Relaxed structures: Be3N2

Films of Be3N2 with (10-10) faces were cut to different thicknesses. Each has the bulk's composition, and bare surfaces. The in-plane lattice was held at the bulk's, and all atoms relaxed.

Be3N2 (P63/mmc), relaxed in r2SCAN+D3(BJ)-ATM:
{"group": "P6_3/mmc", "cell": {"a": 2.829, "c": 9.696}, "sites": [["Be", "2b", 0, 0, 0.25], ["Be", "4f", "1/3", "2/3", 0.0782], ["N", "2a", 0, 0, 0], ["N", "2c", "1/3", "2/3", 0.25]]}

The (10-10) surface of Be3N2 (P63/mmc), 4.9 Å film, relaxed in HSE06:
20
Lattice="2.8284 0 0 0 9.6978 0 0 0 17.099" pbc="T T F"
N 0 2.424 6.626
Be 0 0.858 6.73
Be 0 3.991 6.73
N 1.414 0.071 7.357
Be 1.414 2.424 7.372
N 1.414 4.778 7.357
Be 1.414 7.273 7.375
N 0 7.273 7.925
Be 0 5.556 8.063
Be 0 8.991 8.063
Be 1.414 0.707 9.036
Be 1.414 4.142 9.036
N 1.414 2.424 9.174
Be 0 2.424 9.724
N 0 4.92 9.742
Be 0 7.273 9.727
N 0 9.627 9.742
Be 1.414 5.707 10.369
Be 1.414 8.84 10.369
N 1.414 7.273 10.473

The (10-10) surface of Be3N2 (P63/mmc), 4.9 Å film, relaxed in PBEsol:
20
Lattice="2.8371 0 0 0 9.7095 0 0 0 17.099" pbc="T T F"
N 0 2.427 6.612
Be 0 0.855 6.722
Be 0 4 6.722
N 1.419 0.064 7.352
Be 1.419 2.427 7.363
N 1.419 4.791 7.352
Be 1.419 7.282 7.373
N 0 7.282 7.938
Be 0 5.567 8.066
Be 0 8.997 8.066
Be 1.419 0.712 9.033
Be 1.419 4.142 9.033
N 1.419 2.427 9.161
Be 0 2.427 9.726
N 0 4.919 9.747
Be 0 7.282 9.736
N 0 9.646 9.747
Be 1.419 5.709 10.377
Be 1.419 8.855 10.377
N 1.419 7.282 10.487

The (10-10) surface of Be3N2 (P63/mmc), 4.9 Å film, relaxed in r2SCAN:
20
Lattice="2.8363 0 0 0 9.7277 0 0 0 17.099" pbc="T T F"
N 0 2.432 6.624
Be 0 0.861 6.721
Be 0 4.003 6.721
N 1.418 0.073 7.355
Be 1.418 2.432 7.365
N 1.418 4.79 7.355
Be 1.418 7.296 7.371
N 0 7.296 7.924
Be 0 5.573 8.057
Be 0 9.018 8.057
Be 1.418 0.709 9.042
Be 1.418 4.155 9.042
N 1.418 2.432 9.175
Be 0 2.432 9.728
N 0 4.937 9.744
Be 0 7.296 9.734
N 0 9.654 9.744
Be 1.418 5.725 10.378
Be 1.418 8.866 10.378
N 1.418 7.296 10.475

The (10-10) surface of Be3N2 (P63/mmc), 4.9 Å film, relaxed in r2SCAN+D3(BJ)-ATM:
20
Lattice="2.829 0 0 0 9.6962 0 0 0 17.099" pbc="T T F"
N 0 2.424 6.621
Be 0 0.855 6.72
Be 0 3.993 6.72
N 1.415 0.068 7.355
Be 1.415 2.424 7.365
N 1.415 4.78 7.355
Be 1.415 7.272 7.372
N 0 7.272 7.931
Be 0 5.557 8.06
Be 0 8.988 8.06
Be 1.415 0.709 9.039
Be 1.415 4.14 9.039
N 1.415 2.424 9.168
Be 0 2.424 9.727
N 0 4.916 9.744
Be 0 7.272 9.734
N 0 9.628 9.744
Be 1.415 5.703 10.379
Be 1.415 8.841 10.379
N 1.415 7.272 10.478

The (10-10) surface of Be3N2 (P63/mmc), 7.4 Å film, relaxed in HSE06:
30
Lattice="2.8284 0 0 0 9.6978 0 0 0 19.5584" pbc="T T F"
N 0 2.424 6.572
Be 0 0.86 6.709
Be 0 3.989 6.709
N 1.414 0.039 7.361
Be 1.414 2.424 7.359
N 1.414 4.81 7.361
Be 1.414 7.273 7.436
N 0 7.273 8.013
Be 0 5.536 8.089
Be 0 9.011 8.089
Be 1.414 0.762 8.994
Be 1.414 4.086 8.994
N 1.414 2.424 9.059
Be 0 7.273 9.726
N 0 0 9.779
Be 0 2.424 9.832
N 0 4.849 9.779
N 1.414 7.273 10.499
Be 1.414 5.611 10.564
Be 1.414 8.935 10.564
Be 0 0.687 11.47
N 0 2.424 11.546
Be 0 4.162 11.47
Be 1.414 2.424 12.123
N 1.414 4.887 12.197
Be 1.414 7.273 12.2
N 1.414 9.659 12.197
Be 0 5.709 12.85
Be 0 8.838 12.85
N 0 7.273 12.987

The (10-10) surface of Be3N2 (P63/mmc), 7.4 Å film, relaxed in PBEsol:
30
Lattice="2.8371 0 0 0 9.7095 0 0 0 19.5584" pbc="T T F"
N 0 2.427 6.558
Be 0 0.856 6.698
Be 0 3.998 6.698
Be 1.419 2.427 7.347
N 1.419 0.032 7.353
N 1.419 4.823 7.353
Be 1.419 7.282 7.424
N 0 7.282 8.016
Be 0 5.55 8.087
Be 0 9.015 8.087
Be 1.419 0.764 8.99
Be 1.419 4.091 8.99
N 1.419 2.427 9.051
Be 0 7.282 9.73
N 0 0 9.779
Be 0 2.427 9.828
N 0 4.855 9.779
N 1.419 7.282 10.508
Be 1.419 5.618 10.568
Be 1.419 8.946 10.568
Be 0 0.695 11.471
N 0 2.427 11.542
Be 0 4.16 11.471
Be 1.419 2.427 12.135
N 1.419 4.886 12.206
Be 1.419 7.282 12.211
N 1.419 9.678 12.206
Be 0 5.711 12.86
Be 0 8.853 12.86
N 0 7.282 13.001

The (10-10) surface of Be3N2 (P63/mmc), 7.4 Å film, relaxed in r2SCAN:
30
Lattice="2.8363 0 0 0 9.7277 0 0 0 19.5584" pbc="T T F"
N 0 2.432 6.568
Be 0 0.864 6.694
Be 0 4 6.694
N 1.418 0.041 7.355
Be 1.418 2.432 7.352
N 1.418 4.823 7.355
Be 1.418 7.296 7.429
N 0 7.296 8.008
Be 0 5.554 8.077
Be 0 9.038 8.077
Be 1.418 0.765 8.993
Be 1.418 4.099 8.993
N 1.418 2.432 9.057
Be 0 7.296 9.727
N 0 0 9.779
Be 0 2.432 9.831
N 0 4.864 9.779
N 1.418 7.296 10.501
Be 1.418 5.629 10.565
Be 1.418 8.962 10.565
Be 0 0.69 11.481
N 0 2.432 11.55
Be 0 4.174 11.481
Be 1.418 2.432 12.13
N 1.418 4.905 12.204
Be 1.418 7.296 12.207
N 1.418 9.687 12.204
Be 0 5.727 12.865
Be 0 8.864 12.865
N 0 7.296 12.991

The (10-10) surface of Be3N2 (P63/mmc), 7.4 Å film, relaxed in r2SCAN+D3(BJ)-ATM:
30
Lattice="2.829 0 0 0 9.6962 0 0 0 19.5584" pbc="T T F"
N 0 2.424 6.569
Be 0 0.857 6.698
Be 0 3.991 6.698
N 1.415 0.036 7.358
Be 1.415 2.424 7.354
N 1.415 4.812 7.358
Be 1.415 7.272 7.432
N 0 7.272 8.017
Be 0 5.539 8.084
Be 0 9.006 8.084
Be 1.415 0.762 8.994
Be 1.415 4.086 8.994
N 1.415 2.424 9.056
Be 0 7.272 9.73
N 0 0 9.779
Be 0 2.424 9.829
N 0 4.848 9.779
N 1.415 7.272 10.503
Be 1.415 5.61 10.564
Be 1.415 8.934 10.564
Be 0 0.69 11.475
N 0 2.424 11.542
Be 0 4.158 11.475
Be 1.415 2.424 12.126
N 1.415 4.884 12.2
Be 1.415 7.272 12.204
N 1.415 9.66 12.2
Be 0 5.705 12.86
Be 0 8.839 12.86
N 0 7.272 12.989

The (10-10) surface of Be3N2 (P63/mmc), 9.8 Å film, relaxed in HSE06:
40
Lattice="2.8284 0 0 0 9.6978 0 0 0 22.0178" pbc="T T F"
N 0 2.424 6.555
Be 0 0.859 6.708
Be 0 3.99 6.708
Be 1.414 2.424 7.344
N 1.414 0.032 7.368
N 1.414 4.817 7.368
Be 1.414 7.273 7.457
N 0 7.273 8.04
Be 0 5.538 8.099
Be 0 9.009 8.099
Be 1.414 0.771 8.992
N 1.414 2.424 9.029
Be 1.414 4.078 8.992
Be 0 2.424 9.829
N 0 4.864 9.794
Be 0 7.273 9.751
N 0 9.683 9.794
N 1.414 7.273 10.537
Be 1.414 5.595 10.587
Be 1.414 8.951 10.587
Be 0 0.747 11.431
Be 0 4.102 11.431
N 0 2.424 11.48
N 1.414 0.015 12.224
N 1.414 4.834 12.224
Be 1.414 7.273 12.188
Be 1.414 2.424 12.267
Be 0 5.62 13.026
N 0 7.273 12.989
Be 0 8.927 13.026
Be 1.414 0.689 13.918
Be 1.414 4.16 13.918
N 1.414 2.424 13.977
Be 0 2.424 14.561
N 0 4.881 14.65
N 0 9.666 14.65
Be 0 7.273 14.674
Be 1.414 5.708 15.309
Be 1.414 8.839 15.309
N 1.414 7.273 15.463

The (10-10) surface of Be3N2 (P63/mmc), 9.8 Å film, relaxed in PBEsol:
40
Lattice="2.8371 0 0 0 9.7095 0 0 0 22.0178" pbc="T T F"
N 0 2.427 6.538
Be 0 0.855 6.695
Be 0 3.999 6.695
Be 1.419 2.427 7.33
N 1.419 0.026 7.356
N 1.419 4.829 7.356
Be 1.419 7.282 7.439
N 0 7.282 8.038
Be 0 5.551 8.094
Be 0 9.013 8.094
Be 1.419 0.771 8.985
N 1.419 2.427 9.019
Be 1.419 4.084 8.985
Be 0 7.282 9.749
Be 0 2.427 9.823
N 0 4.87 9.79
N 0 9.694 9.79
N 1.419 7.282 10.54
Be 1.419 5.604 10.587
Be 1.419 8.96 10.587
Be 0 0.749 11.43
Be 0 4.105 11.43
N 0 2.427 11.478
N 1.419 0.015 12.228
N 1.419 4.839 12.228
Be 1.419 7.282 12.195
Be 1.419 2.427 12.269
Be 0 5.626 13.032
N 0 7.282 12.999
Be 0 8.939 13.032
Be 1.419 0.697 13.924
Be 1.419 4.158 13.924
N 1.419 2.427 13.979
Be 0 2.427 14.578
N 0 4.88 14.662
Be 0 7.282 14.688
N 0 9.684 14.662
Be 1.419 5.71 15.323
Be 1.419 8.854 15.323
N 1.419 7.282 15.48

The (10-10) surface of Be3N2 (P63/mmc), 9.8 Å film, relaxed in r2SCAN:
40
Lattice="2.8363 0 0 0 9.7277 0 0 0 22.0178" pbc="T T F"
N 0 2.432 6.547
Be 0 0.862 6.689
Be 0 4.002 6.689
Be 1.418 2.432 7.334
N 1.418 0.034 7.358
N 1.418 4.83 7.358
Be 1.418 7.296 7.447
N 0 7.296 8.033
Be 0 5.556 8.085
Be 0 9.036 8.085
Be 1.418 0.774 8.987
N 1.418 2.432 9.024
Be 1.418 4.09 8.987
Be 0 7.296 9.749
Be 0 2.432 9.826
N 0 4.878 9.79
N 0 9.713 9.79
N 1.418 7.296 10.536
Be 1.418 5.613 10.584
Be 1.418 8.978 10.584
Be 0 0.749 11.434
Be 0 4.114 11.434
N 0 2.432 11.482
N 1.418 0.014 12.228
N 1.418 4.849 12.228
Be 1.418 7.296 12.192
Be 1.418 2.432 12.269
Be 0 5.638 13.031
N 0 7.296 12.994
Be 0 8.954 13.031
Be 1.418 0.692 13.933
Be 1.418 4.172 13.933
N 1.418 2.432 13.985
Be 0 2.432 14.571
N 0 4.898 14.66
Be 0 7.296 14.684
N 0 9.694 14.66
Be 1.418 5.726 15.328
Be 1.418 8.865 15.328
N 1.418 7.296 15.471

The (10-10) surface of Be3N2 (P63/mmc), 9.8 Å film, relaxed in r2SCAN+D3(BJ)-ATM:
40
Lattice="2.829 0 0 0 9.6962 0 0 0 22.0178" pbc="T T F"
N 0 2.424 6.552
Be 0 0.856 6.697
Be 0 3.992 6.697
Be 1.415 2.424 7.34
N 1.415 0.03 7.364
N 1.415 4.818 7.364
Be 1.415 7.272 7.452
N 0 7.272 8.043
Be 0 5.54 8.094
Be 0 9.004 8.094
Be 1.415 0.77 8.992
N 1.415 2.424 9.026
Be 1.415 4.078 8.992
Be 0 2.424 9.827
N 0 4.863 9.793
Be 0 7.272 9.753
N 0 9.682 9.793
N 1.415 7.272 10.539
Be 1.415 5.595 10.586
Be 1.415 8.949 10.586
Be 0 0.747 11.432
Be 0 4.101 11.432
N 0 2.424 11.478
N 1.415 0.014 12.225
N 1.415 4.834 12.225
Be 1.415 7.272 12.191
Be 1.415 2.424 12.265
Be 0 5.618 13.026
N 0 7.272 12.992
Be 0 8.926 13.026
Be 1.415 0.692 13.924
Be 1.415 4.156 13.924
N 1.415 2.424 13.974
Be 0 2.424 14.566
N 0 4.878 14.654
Be 0 7.272 14.678
N 0 9.667 14.654
Be 1.415 5.704 15.321
Be 1.415 8.84 15.321
N 1.415 7.272 15.466
